Relaxed structures: Zr4GeSb7

Biaxial strain was applied to Zr4GeSb7 in the (001) plane. Positive strain is tensile. Indices refer to the conventional cell of the ordered crystal (Pm). The atoms and the rest of the lattice relaxed, so that the only stress is the imposed one.

Zr4GeSb7 (Pm), -1.6% biaxial strain in the (001) plane, relaxed in r2SCAN (VASP):
{"group": "Pm", "cell": {"a": 7.215, "b": 3.923, "c": 9.758, "beta": 90.52}, "sites": [["Ge", "1a", 0.6338, 0, 0.5451], ["Sb", "1a", 0.0732, 0, 0.3552], ["Sb", "1a", 0.1314, 0, 0.9526], ["Sb", "1a", 0.5683, 0, 0.1528], ["Sb", "1b", 0.3858, 0.5, 0.4611], ["Sb", "1b", 0.429, 0.5, 0.8479], ["Sb", "1b", 0.8632, 0.5, 0.0459], ["Sb", "1b", 0.9185, 0.5, 0.6411], ["Zr", "1a", 0.2428, 0, 0.6594], ["Zr", "1a", 0.7376, 0, 0.8314], ["Zr", "1b", 0.2577, 0.5, 0.1649], ["Zr", "1b", 0.7586, 0.5, 0.3427]]}

Zr4GeSb7 (Pm), -1.6% biaxial strain in the (001) plane, relaxed in PBEsol (VASP):
{"group": "Pm", "cell": {"a": 7.144, "b": 3.874, "c": 9.657, "beta": 90.59}, "sites": [["Ge", "1a", 0.6356, 0, 0.5453], ["Sb", "1a", 0.0694, 0, 0.3562], ["Sb", "1a", 0.1334, 0, 0.952], ["Sb", "1a", 0.5643, 0, 0.1523], ["Sb", "1b", 0.3836, 0.5, 0.4604], ["Sb", "1b", 0.4332, 0.5, 0.8483], ["Sb", "1b", 0.8617, 0.5, 0.0467], ["Sb", "1b", 0.9222, 0.5, 0.6401], ["Zr", "1a", 0.2448, 0, 0.6605], ["Zr", "1a", 0.7409, 0, 0.8308], ["Zr", "1b", 0.2545, 0.5, 0.1659], ["Zr", "1b", 0.7561, 0.5, 0.3415]]}

Zr4GeSb7 (Pm), -0.8% biaxial strain in the (001) plane, relaxed in r2SCAN (VASP):
{"group": "Pm", "cell": {"a": 7.274, "b": 3.954, "c": 9.707, "beta": 90.46}, "sites": [["Ge", "1a", 0.6331, 0, 0.5447], ["Sb", "1a", 0.0735, 0, 0.3557], ["Sb", "1a", 0.1306, 0, 0.9533], ["Sb", "1a", 0.5687, 0, 0.1516], ["Sb", "1b", 0.3868, 0.5, 0.4614], ["Sb", "1b", 0.4285, 0.5, 0.8488], ["Sb", "1b", 0.864, 0.5, 0.0453], ["Sb", "1b", 0.9183, 0.5, 0.641], ["Zr", "1a", 0.2424, 0, 0.6596], ["Zr", "1a", 0.7364, 0, 0.8315], ["Zr", "1b", 0.2586, 0.5, 0.1649], ["Zr", "1b", 0.7591, 0.5, 0.3423]]}

Zr4GeSb7 (Pm), -0.8% biaxial strain in the (001) plane, relaxed in PBEsol (VASP):
{"group": "Pm", "cell": {"a": 7.202, "b": 3.905, "c": 9.6, "beta": 90.52}, "sites": [["Ge", "1a", 0.635, 0, 0.545], ["Sb", "1a", 0.0698, 0, 0.3566], ["Sb", "1a", 0.1324, 0, 0.9527], ["Sb", "1a", 0.5649, 0, 0.1508], ["Sb", "1b", 0.3847, 0.5, 0.4607], ["Sb", "1b", 0.4325, 0.5, 0.8496], ["Sb", "1b", 0.8626, 0.5, 0.0461], ["Sb", "1b", 0.9221, 0.5, 0.64], ["Zr", "1a", 0.2443, 0, 0.6607], ["Zr", "1a", 0.7395, 0, 0.8311], ["Zr", "1b", 0.2557, 0.5, 0.1656], ["Zr", "1b", 0.7567, 0.5, 0.3412]]}

Zr4GeSb7 (Pm), +0.8% biaxial strain in the (001) plane, relaxed in r2SCAN (VASP):
{"group": "Pm", "cell": {"a": 7.391, "b": 4.018, "c": 9.619, "beta": 90.4}, "sites": [["Ge", "1a", 0.6318, 0, 0.5443], ["Sb", "1a", 0.074, 0, 0.3563], ["Sb", "1a", 0.129, 0, 0.9544], ["Sb", "1a", 0.5694, 0, 0.1498], ["Sb", "1b", 0.3889, 0.5, 0.4619], ["Sb", "1b", 0.4276, 0.5, 0.8501], ["Sb", "1b", 0.8656, 0.5, 0.0443], ["Sb", "1b", 0.9179, 0.5, 0.641], ["Zr", "1a", 0.2418, 0, 0.6598], ["Zr", "1a", 0.7342, 0, 0.8315], ["Zr", "1b", 0.2603, 0.5, 0.1649], ["Zr", "1b", 0.7598, 0.5, 0.3417]]}

Zr4GeSb7 (Pm), +0.8% biaxial strain in the (001) plane, relaxed in PBEsol (VASP):
{"group": "Pm", "cell": {"a": 7.318, "b": 3.968, "c": 9.51, "beta": 90.45}, "sites": [["Ge", "1a", 0.6338, 0, 0.5443], ["Sb", "1a", 0.0701, 0, 0.3571], ["Sb", "1a", 0.1308, 0, 0.9539], ["Sb", "1a", 0.5655, 0, 0.1491], ["Sb", "1b", 0.3867, 0.5, 0.4613], ["Sb", "1b", 0.4316, 0.5, 0.8508], ["Sb", "1b", 0.864, 0.5, 0.045], ["Sb", "1b", 0.922, 0.5, 0.6402], ["Zr", "1a", 0.2435, 0, 0.6607], ["Zr", "1a", 0.7372, 0, 0.8313], ["Zr", "1b", 0.2574, 0.5, 0.1655], ["Zr", "1b", 0.7575, 0.5, 0.3408]]}

Zr4GeSb7 (Pm), +1.6% biaxial strain in the (001) plane, relaxed in r2SCAN (VASP):
{"group": "Pm", "cell": {"a": 7.45, "b": 4.05, "c": 9.578, "beta": 90.37}, "sites": [["Ge", "1a", 0.6312, 0, 0.5441], ["Sb", "1a", 0.0741, 0, 0.3566], ["Sb", "1a", 0.1282, 0, 0.9549], ["Sb", "1a", 0.5695, 0, 0.1491], ["Sb", "1b", 0.39, 0.5, 0.4621], ["Sb", "1b", 0.4273, 0.5, 0.8506], ["Sb", "1b", 0.8663, 0.5, 0.0438], ["Sb", "1b", 0.9177, 0.5, 0.6409], ["Zr", "1a", 0.2415, 0, 0.6599], ["Zr", "1a", 0.7331, 0, 0.8315], ["Zr", "1b", 0.2609, 0.5, 0.165], ["Zr", "1b", 0.7602, 0.5, 0.3415]]}

Zr4GeSb7 (Pm), +1.6% biaxial strain in the (001) plane, relaxed in PBEsol (VASP):
{"group": "Pm", "cell": {"a": 7.376, "b": 4.0, "c": 9.469, "beta": 90.43}, "sites": [["Ge", "1a", 0.6332, 0, 0.5441], ["Sb", "1a", 0.0702, 0, 0.3574], ["Sb", "1a", 0.13, 0, 0.9545], ["Sb", "1a", 0.5656, 0, 0.1485], ["Sb", "1b", 0.3878, 0.5, 0.4615], ["Sb", "1b", 0.4313, 0.5, 0.8512], ["Sb", "1b", 0.8647, 0.5, 0.0444], ["Sb", "1b", 0.9219, 0.5, 0.6401], ["Zr", "1a", 0.2432, 0, 0.6607], ["Zr", "1a", 0.7362, 0, 0.8314], ["Zr", "1b", 0.2582, 0.5, 0.1655], ["Zr", "1b", 0.7579, 0.5, 0.3407]]}

Zr4GeSb7 (Pm), +1.6% biaxial strain in the (001) plane, other dimensions held, relaxed in r2SCAN (VASP):
{"group": "Pm", "cell": {"a": 7.45, "b": 4.05, "c": 9.662, "beta": 90.42}, "sites": [["Ge", "1a", 0.6315, 0, 0.5443], ["Sb", "1a", 0.0745, 0, 0.356], ["Sb", "1a", 0.1285, 0, 0.9546], ["Sb", "1a", 0.5698, 0, 0.1501], ["Sb", "1b", 0.3897, 0.5, 0.462], ["Sb", "1b", 0.427, 0.5, 0.8497], ["Sb", "1b", 0.866, 0.5, 0.0441], ["Sb", "1b", 0.9172, 0.5, 0.6412], ["Zr", "1a", 0.2417, 0, 0.6596], ["Zr", "1a", 0.7334, 0, 0.8316], ["Zr", "1b", 0.2607, 0.5, 0.1649], ["Zr", "1b", 0.7601, 0.5, 0.3419]]}

Zr4GeSb7 (Pm), +1.6% biaxial strain in the (001) plane, other dimensions held, relaxed in PBEsol (VASP):
{"group": "Pm", "cell": {"a": 7.376, "b": 4.0, "c": 9.551, "beta": 90.48}, "sites": [["Ge", "1a", 0.6335, 0, 0.5443], ["Sb", "1a", 0.0705, 0, 0.3569], ["Sb", "1a", 0.1304, 0, 0.9541], ["Sb", "1a", 0.5659, 0, 0.1493], ["Sb", "1b", 0.3874, 0.5, 0.4614], ["Sb", "1b", 0.4311, 0.5, 0.8504], ["Sb", "1b", 0.8644, 0.5, 0.0448], ["Sb", "1b", 0.9213, 0.5, 0.6404], ["Zr", "1a", 0.2433, 0, 0.6604], ["Zr", "1a", 0.7366, 0, 0.8315], ["Zr", "1b", 0.2579, 0.5, 0.1653], ["Zr", "1b", 0.7577, 0.5, 0.341]]}
